Relaxed structures: InB3N4

In InB3N4, every N atom was replaced by P, As or Sb. Each began in the structure of InB3N4, and the atoms and the lattice relaxed within its symmetry.

InB3N4 (Cm), relaxed in OFR2 (VASP):
{"group": "Cm", "cell": {"a": 9.511, "b": 2.663, "c": 5.695, "beta": 104.47}, "sites": [["B", "2a", 0.0383, 0, 0.9785], ["B", "2a", 0.2424, 0.5, 0.2649], ["B", "2a", 0.4878, 0, 0.4053], ["In", "2a", 0.2524, 0, 0.7471], ["N", "2a", 0.1515, 0.5, 0.4676], ["N", "2a", 0.1936, 0, 0.1098], ["N", "2a", 0.41, 0.5, 0.3719], ["N", "2a", 0.474, 0, 0.9048]]}

InB3N4 (Cm), relaxed in HSE06 (our DFT code):
{"group": "Cm", "cell": {"a": 9.447, "b": 2.647, "c": 5.679, "beta": 104.8}, "sites": [["B", "2a", 0.0384, 0, 0.979], ["B", "2a", 0.2422, 0.5, 0.2648], ["B", "2a", 0.488, 0, 0.4042], ["In", "2a", 0.2519, 0, 0.7472], ["N", "2a", 0.1518, 0.5, 0.468], ["N", "2a", 0.1934, 0, 0.1097], ["N", "2a", 0.4104, 0.5, 0.3714], ["N", "2a", 0.4739, 0, 0.9057]]}

InB3N4 (Cm), relaxed in HISS (our DFT code):
{"group": "Cm", "cell": {"a": 9.417, "b": 2.637, "c": 5.637, "beta": 104.97}, "sites": [["B", "2a", 0.038, 0, 0.9786], ["B", "2a", 0.2422, 0.5, 0.2645], ["B", "2a", 0.4884, 0, 0.4045], ["In", "2a", 0.252, 0, 0.748], ["N", "2a", 0.1524, 0.5, 0.4697], ["N", "2a", 0.1932, 0, 0.108], ["N", "2a", 0.4107, 0.5, 0.3714], ["N", "2a", 0.4731, 0, 0.9053]]}

InB3P4 (Cm), relaxed in r2SCAN (our DFT code):
{"group": "Cm", "cell": {"a": 11.459, "b": 3.395, "c": 6.116, "beta": 99.09}, "sites": [["B", "2a", 0.0095, 0, 0.0152], ["B", "2a", 0.246, 0.5, 0.2517], ["B", "2a", 0.4938, 0, 0.4844], ["In", "2a", 0.2547, 0, 0.7542], ["P", "2a", 0.1658, 0.5, 0.5054], ["P", "2a", 0.1832, 0, 0.1024], ["P", "2a", 0.427, 0.5, 0.312], ["P", "2a", 0.4699, 0, 0.8247]]}

InB3P4 (Cm), relaxed in PBEsol (our DFT code):
{"group": "Cm", "cell": {"a": 11.392, "b": 3.352, "c": 6.099, "beta": 98.91}, "sites": [["B", "2a", 0.0085, 0, 0.0177], ["B", "2a", 0.2468, 0.5, 0.2506], ["B", "2a", 0.4926, 0, 0.4836], ["In", "2a", 0.2557, 0, 0.756], ["P", "2a", 0.1649, 0.5, 0.5024], ["P", "2a", 0.1826, 0, 0.1032], ["P", "2a", 0.427, 0.5, 0.311], ["P", "2a", 0.4718, 0, 0.8256]]}

InB3P4 (Cm), relaxed in OFR2 (VASP):
{"group": "Cm", "cell": {"a": 11.448, "b": 3.393, "c": 6.111, "beta": 99.08}, "sites": [["B", "2a", 0.0092, 0, 0.0158], ["B", "2a", 0.2462, 0.5, 0.2515], ["B", "2a", 0.4936, 0, 0.4842], ["In", "2a", 0.2548, 0, 0.7543], ["P", "2a", 0.166, 0.5, 0.5058], ["P", "2a", 0.1833, 0, 0.1021], ["P", "2a", 0.427, 0.5, 0.3117], ["P", "2a", 0.4699, 0, 0.8247]]}

InB3P4 (Cm), relaxed in HSE06 (our DFT code):
{"group": "Cm", "cell": {"a": 11.425, "b": 3.386, "c": 6.09, "beta": 99.06}, "sites": [["B", "2a", 0.0092, 0, 0.0159], ["B", "2a", 0.2462, 0.5, 0.2511], ["B", "2a", 0.4935, 0, 0.4846], ["In", "2a", 0.2548, 0, 0.7541], ["P", "2a", 0.1657, 0.5, 0.5052], ["P", "2a", 0.1832, 0, 0.1027], ["P", "2a", 0.4272, 0.5, 0.3117], ["P", "2a", 0.4702, 0, 0.8247]]}

InB3P4 (Cm), relaxed in HISS (our DFT code):
{"group": "Cm", "cell": {"a": 11.385, "b": 3.376, "c": 6.065, "beta": 99.1}, "sites": [["B", "2a", 0.0091, 0, 0.0157], ["B", "2a", 0.2462, 0.5, 0.2512], ["B", "2a", 0.4937, 0, 0.4847], ["In", "2a", 0.2546, 0, 0.754], ["P", "2a", 0.1662, 0.5, 0.506], ["P", "2a", 0.1833, 0, 0.1021], ["P", "2a", 0.4274, 0.5, 0.3117], ["P", "2a", 0.4695, 0, 0.8245]]}

InB3As4 (Cm), relaxed in r2SCAN (our DFT code):
{"group": "Cm", "cell": {"a": 12.01, "b": 3.57, "c": 6.399, "beta": 99.21}, "sites": [["As", "2a", 0.1674, 0.5, 0.51], ["As", "2a", 0.1839, 0, 0.0991], ["As", "2a", 0.4275, 0.5, 0.3119], ["As", "2a", 0.4678, 0, 0.8237], ["B", "2a", 0.0089, 0, 0.0152], ["B", "2a", 0.2459, 0.5, 0.2518], ["B", "2a", 0.4943, 0, 0.4852], ["In", "2a", 0.2544, 0, 0.7532]]}

InB3As4 (Cm), relaxed in PBEsol (our DFT code):
{"group": "Cm", "cell": {"a": 11.952, "b": 3.534, "c": 6.38, "beta": 99.06}, "sites": [["As", "2a", 0.1666, 0.5, 0.5075], ["As", "2a", 0.1834, 0, 0.0997], ["As", "2a", 0.4274, 0.5, 0.3111], ["As", "2a", 0.4694, 0, 0.8244], ["B", "2a", 0.0081, 0, 0.0172], ["B", "2a", 0.2465, 0.5, 0.2508], ["B", "2a", 0.4933, 0, 0.4848], ["In", "2a", 0.2553, 0, 0.7544]]}

InB3As4 (Cm), relaxed in OFR2 (VASP):
{"group": "Cm", "cell": {"a": 12.003, "b": 3.568, "c": 6.392, "beta": 99.2}, "sites": [["As", "2a", 0.1675, 0.5, 0.5104], ["As", "2a", 0.1839, 0, 0.0988], ["As", "2a", 0.4275, 0.5, 0.3116], ["As", "2a", 0.4678, 0, 0.8236], ["B", "2a", 0.0084, 0, 0.0158], ["B", "2a", 0.2463, 0.5, 0.2513], ["B", "2a", 0.4939, 0, 0.4852], ["In", "2a", 0.2547, 0, 0.7532]]}

InB3As4 (Cm), relaxed in HSE06 (our DFT code):
{"group": "Cm", "cell": {"a": 11.979, "b": 3.56, "c": 6.373, "beta": 99.19}, "sites": [["As", "2a", 0.1673, 0.5, 0.5095], ["As", "2a", 0.1838, 0, 0.0995], ["As", "2a", 0.4277, 0.5, 0.3117], ["As", "2a", 0.4681, 0, 0.8237], ["B", "2a", 0.0086, 0, 0.0158], ["B", "2a", 0.2462, 0.5, 0.2512], ["B", "2a", 0.494, 0, 0.4855], ["In", "2a", 0.2544, 0, 0.7531]]}

InB3As4 (Cm), relaxed in HISS (our DFT code):
{"group": "Cm", "cell": {"a": 11.926, "b": 3.545, "c": 6.341, "beta": 99.22}, "sites": [["As", "2a", 0.1676, 0.5, 0.5103], ["As", "2a", 0.1838, 0, 0.0991], ["As", "2a", 0.4279, 0.5, 0.3117], ["As", "2a", 0.4674, 0, 0.8234], ["B", "2a", 0.0086, 0, 0.0154], ["B", "2a", 0.2462, 0.5, 0.2513], ["B", "2a", 0.4942, 0, 0.4858], ["In", "2a", 0.2543, 0, 0.753]]}

InB3Sb4 (Cm), relaxed in PBEsol (our DFT code):
{"group": "Cm", "cell": {"a": 13.01, "b": 3.826, "c": 6.941, "beta": 99.09}, "sites": [["B", "2a", 0.0063, 0, 0.0194], ["B", "2a", 0.2478, 0.5, 0.2493], ["B", "2a", 0.4924, 0, 0.4856], ["In", "2a", 0.2563, 0, 0.7552], ["Sb", "2a", 0.1682, 0.5, 0.511], ["Sb", "2a", 0.1835, 0, 0.0955], ["Sb", "2a", 0.428, 0.5, 0.3101], ["Sb", "2a", 0.4675, 0, 0.8237]]}

InB3Sb4 (Cm), relaxed in OFR2 (VASP):
{"group": "Cm", "cell": {"a": 13.067, "b": 3.88, "c": 6.937, "beta": 99.34}, "sites": [["B", "2a", 0.0065, 0, 0.0171], ["B", "2a", 0.2476, 0.5, 0.2499], ["B", "2a", 0.4932, 0, 0.4859], ["In", "2a", 0.2551, 0, 0.7539], ["Sb", "2a", 0.1696, 0.5, 0.5151], ["Sb", "2a", 0.1842, 0, 0.0949], ["Sb", "2a", 0.4283, 0.5, 0.3109], ["Sb", "2a", 0.4654, 0, 0.8224]]}

InB3Sb4 (Cm), relaxed in HSE06 (our DFT code):
{"group": "Cm", "cell": {"a": 13.043, "b": 3.881, "c": 6.9, "beta": 99.37}, "sites": [["B", "2a", 0.0073, 0, 0.017], ["B", "2a", 0.2474, 0.5, 0.2496], ["B", "2a", 0.4935, 0, 0.4863], ["In", "2a", 0.2545, 0, 0.7524], ["Sb", "2a", 0.1693, 0.5, 0.5144], ["Sb", "2a", 0.1844, 0, 0.0959], ["Sb", "2a", 0.4284, 0.5, 0.3117], ["Sb", "2a", 0.4653, 0, 0.8228]]}

InB3Sb4 (Cm), relaxed in HISS (our DFT code):
{"group": "Cm", "cell": {"a": 12.985, "b": 3.865, "c": 6.864, "beta": 99.4}, "sites": [["B", "2a", 0.0073, 0, 0.0167], ["B", "2a", 0.2474, 0.5, 0.2496], ["B", "2a", 0.4937, 0, 0.4865], ["In", "2a", 0.2542, 0, 0.7523], ["Sb", "2a", 0.1697, 0.5, 0.5151], ["Sb", "2a", 0.1844, 0, 0.0955], ["Sb", "2a", 0.4286, 0.5, 0.3117], ["Sb", "2a", 0.4647, 0, 0.8226]]}
